Crystal record: Ba2PdS (Fd-3m)

This crystal was modelled from Ba2PdSe (R-3m) by replacing Se by S, then rearranging the S and Pd atoms into a pattern of space group Fd-3m.

Method
VASP relaxed the cell in HSE06, with PBE PAW potentials (S, Pd, Ba_sv_GW), a 520 eV cutoff, Gaussian smearing of 0.02 eV, 25% exact exchange screened at 0.2 1/Å, and energies, forces and stresses corrected to twice the k-points along each axis by r2SCAN's change. A copy was also relaxed with r2SCAN (VASP).

Computing times, on virtual CPUs of a shared Intel Xeon server
Method | k-points | One run
HSE06 (VASP) | 2×2×2 | 14 min on 16 CPUs
r2SCAN (VASP) | 4×4×4 | 3.3 min on 12 CPUs
TASK (VASP) | 4×4×4 | 12 min on 2 CPUs
HSE12s (VASP) | 2×2×2 | 7.1 min on 12 CPUs
One run is the wall time to compute the 16-atom cell from scratch, at fixed geometry with those k-points, plus any analysis of its bands, orbitals and charges, which differs between methods. Semilocal runs correct the energies, forces and stresses of HSE06 (VASP) for a coarse k-mesh, and a single run's time leaves them out.

The formation energy's elemental references include the S8 molecule. The HSE06 k-mesh is coarse, which can put its gap about 0.05 eV off.

Structure
The crystal is cubic (Fd-3m). Its primitive cell in fractional coordinates:
a, b, c = 9.168, 9.168, 9.168 Å; α, β, γ = 90°, 120°, 120°
S 0 0 0.5
S 0 0.5 0.5
S 0.5 0 0.5
S 0.5 0 0
Pd 0.5 0.5 0.5
Pd 0 0 0
Pd 0 0.5 0
Pd 0.5 0.5 0
Ba 0.0051 0.7525 0.7475
Ba 0.9949 0.2475 0.7424
Ba 0.4949 0.7525 0.7475
Ba 0.4949 0.2424 0.7475
Ba 0.0051 0.7525 0.2576
Ba 0.9949 0.2475 0.2525
Ba 0.5051 0.7576 0.2525
Ba 0.5051 0.2475 0.2525

Properties
Band gap (eV): HSE06 gives 1.35, r2SCAN gives 1.24
Formation energy (eV/atom): HSE06 gives −1.394, r2SCAN gives −1.411
Volume per atom (Å³): HSE06 gives 34.06, r2SCAN gives 33.80

In HSE06 the gap is direct in this ordered cell; the valence edge is mainly Pd s; the conduction edge is mainly Pd p and Ba d. TASK in the program VASP disagrees on the band gap, giving 1.96 eV.

Stability
At 0 K, the machine-learned potential PET-OMat-S finds no imaginary vibration at the zone centre. In HSE06 another ordering, of space group P4/mmm, lies 11 meV/atom lower.